LaY2O4 (Cmcm)

LaY2O4 was built from LaSc2O4 (Cmcm) by replacing Sc by Y.

How was it computed?
We optimised the atoms and lattice with plane-wave r2SCAN, keeping the symmetry. For comparison we relaxed it with the hybrid HSE06, PBEsol and the machine-learned potential SevenNet-0.

Computing times, on virtual CPUs of a shared AMD EPYC server
Method | k-points | One run
r2SCAN | 10×10×3 | 2.1 min on 1 CPU
PBEsol | 10×10×3 | 95 s on 1 CPU
r2SCAN (second run) | 10×10×3 | 3.6 min on 2 CPUs
HSE06 | 10×10×3 | 3.3 min on 8 CPUs
SevenNet-0 | n/a | under 1 s on 1 CPU
One run is the wall time to compute the 14-atom cell from scratch, at fixed geometry with those k-points, plus any analysis of its bands, orbitals and charges, which differs between methods.

HSE06 tends to make a metal's bands too wide and its moments too large, so a GGA is often nearer to measurement. The density of states is a broadened average over interpolated bands, and can be 20% or more from the value at the Fermi level itself.

Where are the atoms?
Orthorhombic, Cmcm (No. 63), with a = 3.354 Å, b = 11.211 Å, c = 11.027 Å
O 4a (0, 0, 0), 4c (0, 0.5383, 1/4), 8f (0, 0.2707, 0.1119)
Y 8f (0, 0.6306, 0.0707)
La 4c (0, 0.1199, 3/4)

What is known of its stability?
At 0 K, PBEsol finds no imaginary vibration at the zone centre, though SevenNet-0 finds it unstable, with imaginary vibration at the zone centre (down to 73i cm⁻¹).

What does the calculation predict?
Formation energy (eV/atom): r2SCAN gives −3.562, HSE06 gives −3.384, PBEsol gives −3.373, SevenNet-0 gives −3.259
Volume per atom (Å³): r2SCAN gives 14.81, HSE06 gives 14.68, PBEsol gives 14.46, SevenNet-0 gives 15.18
Bulk modulus (GPa): r2SCAN gives 150, PBEsol gives 152, SevenNet-0 gives 115
Density of states within 0.4 eV of E_F (states/eV per atom): r2SCAN gives 0.22, HSE06 gives 0.13, PBEsol gives 0.24
Shear modulus (GPa): r2SCAN gives 73, PBEsol gives 74, SevenNet-0 gives 36
Debye temperature from elasticity (K): r2SCAN gives 469, PBEsol gives 468, SevenNet-0 gives 333
Highest phonon at Γ (cm⁻¹): PBEsol gives 501, SevenNet-0 gives 382

It has no band gap in r2SCAN, and the states at the Fermi level are mainly Y d and La d. It has none in HSE06 either.